Relaxed structures: MoFeP

Films of MoFeP with (100) faces were cut to different thicknesses. Each has the bulk's composition, and bare surfaces. Indices refer to the conventional cell of the ordered crystal (Pnma). The in-plane lattice was held at the bulk's, and all atoms relaxed.

MoFeP (Pnma), relaxed in PBE (Quantum ESPRESSO):
{"group": "Pnma", "cell": {"a": 5.892, "b": 3.673, "c": 6.719}, "sites": [["Fe", "4c", 0.1399, 0.75, 0.5627], ["Mo", "4c", 0.0272, 0.75, 0.1729], ["P", "4c", 0.2305, 0.25, 0.3794]]}

The (100) surface of MoFeP (Pnma), 5.9 Å film, relaxed in PBE (Quantum ESPRESSO) (doubtful):
12
Lattice="3.6731 0 0 0 6.719 0 0 0 18.6675" pbc="T T F"
P 2.755 5.89 6.525
Fe 0.918 0.328 7.033
Mo 0.918 4.569 7.78
Mo 2.755 2.224 8.122
Fe 2.755 6.288 8.705
P 0.918 0.857 9.141
P 2.755 4.216 9.526
Fe 0.918 2.928 9.963
Mo 0.918 5.584 10.546
Mo 2.755 1.21 10.888
Fe 2.755 3.688 11.635
P 0.918 2.53 12.142

The (100) surface of MoFeP (Pnma), 8.8 Å film, relaxed in PBE (Quantum ESPRESSO) (doubtful):
18
Lattice="3.6731 0 0 0 6.719 0 0 0 21.6156" pbc="T T F"
P 2.755 5.976 6.541
Fe 0.918 0.342 7.102
Mo 0.918 4.554 7.741
Mo 2.755 2.165 8.093
Fe 2.755 6.262 8.739
P 0.918 0.814 9.22
P 2.755 4.171 9.451
Fe 0.918 2.929 9.996
Mo 0.918 5.552 10.65
Mo 2.755 1.167 10.965
Fe 2.755 3.79 11.62
P 0.918 2.548 12.165
P 2.755 5.905 12.395
Fe 0.918 0.457 12.877
Mo 0.918 4.554 13.523
Mo 2.755 2.165 13.875
Fe 2.755 6.377 14.514
P 0.918 0.743 15.075

The (100) surface of MoFeP (Pnma), 11.8 Å film, relaxed in PBE (Quantum ESPRESSO) (doubtful):
24
Lattice="3.6731 0 0 0 6.719 0 0 0 24.5637" pbc="T T F"
P 2.755 5.997 6.54
Fe 0.918 0.368 7.139
Mo 0.918 4.581 7.739
Mo 2.755 2.135 8.092
Fe 2.755 6.249 8.741
P 0.918 0.811 9.254
P 2.755 4.161 9.457
Fe 0.918 2.938 9.993
Mo 0.918 5.556 10.646
Mo 2.755 1.169 10.963
Fe 2.755 3.792 11.632
P 0.918 2.555 12.178
P 2.755 5.915 12.386
Fe 0.918 0.433 12.932
Mo 0.918 4.529 13.601
Mo 2.755 2.197 13.917
Fe 2.755 6.298 14.571
P 0.918 0.801 15.107
P 2.755 4.17 15.31
Fe 0.918 2.89 15.822
Mo 0.918 5.495 16.471
Mo 2.755 1.222 16.825
Fe 2.755 3.728 17.424
P 0.918 2.637 18.023
